Computed properties of Co3Cu2AgIn2 (R3m)

This crystal was derived from Pd3Au2AgIn2 (R3m; itself made from Pd2AuIn by substitution) by replacing Au by Ni, then replacing Pd by Co, then replacing Ni by Cu.

Method
The geometry is from r2SCAN (our DFT code, 500 eV cutoff) under symmetry constraints. Values from the hybrid HSE06 (our DFT code), PBEsol (our DFT code) and the machine-learned potential PET-OMat-S follow a separate relaxation.

Computing times, on virtual CPUs of a shared AMD EPYC server
Method | k-points | One run
r2SCAN (our DFT code) | 11×11×11 | 4.2 min on 2 CPUs
r2SCAN (VASP) | 11×11×11 | not given
PBEsol (our DFT code) | 11×11×11 | 3.1 min on 2 CPUs
r2SCAN+rVV10 (our DFT code) | 11×11×11 | 3.5 min on 2 CPUs
HSE06 (our DFT code) | 9×9×9 | 2.8 min on 16 CPUs
PET-OMat-S | n/a | under 1 s on 1 CPU
PBEsol+DMFT (w2dynamics) | 10×10×10 | not given
One run is the wall time to compute the 8-atom cell from scratch, at fixed geometry with those k-points, plus any analysis of its bands, orbitals and charges, which differs between methods. DMFT's k-points and times are for primitive cells, which can have fewer atoms, and one run covers its bands and all the iterations of its loop.

r2SCAN tends to overstate a metal's moments. HSE06 tends to make a metal's bands too wide and its moments too large, so a GGA is often nearer to measurement. The density of states is a broadened average over interpolated bands, and can be 20% or more from the value at the Fermi level itself. Bulk Co3Cu2AgIn2 was computed with parallel spins. At its relaxed geometry under PBEsol, the lower of two antiparallel starts ends within 15 meV per magnetic atom, so the true order is left open. That test may not hold for r2SCAN, which finds much larger moments.

Properties
Property | r2SCAN | HSE06 | PBEsol | PET-OMat-S
Formation energy (eV/atom) | 0.244 | −0.008 | 0.232 | 0.234
Spin moment per atom (μB) | 0.63 | 0.72 | 0.07 | n/a
Volume per atom (Å³) | 14.61 | 15.55 | 13.56 | 14.29
Density of states at E_F (states/eV per atom) | 0.52 | 0.27 | 0.96 | n/a

It has no band gap in r2SCAN. It has none in HSE06 either. BEEF-vdW in the program VASP disagrees on the density of states at E_F, giving 1.26 states/eV per atom. Dynamical mean-field theory (PBEsol+DMFT in w2dynamics; U = 7.3 eV and J = 0.88 eV on Co d) describes the paramagnet at 600 K. Such results depend on U and J. The paramagnet is a Fermi liquid. It has a mass enhancement of 2.6 and unscreened d moments of up to 0.8 μB.

Stability
At 0 K, PET-OMat-S finds almost no stiffness against one strain. In r2SCAN it is unstable against its elements.

Structure
Trigonal, R3m (No. 160, hexagonal axes), with a = 4.370 Å, c = 21.197 Å
Co 3a (0, 0, 0.6277), 3a (0, 0, 0.8747), 3a (0, 0, 0.3735)
Ag 3a (0, 0, 0.1244)
In 3a (0, 0, 0.9965), 3a (0, 0, 0.5048)
Cu 3a (0, 0, 0.2528), 3a (0, 0, 0.7456)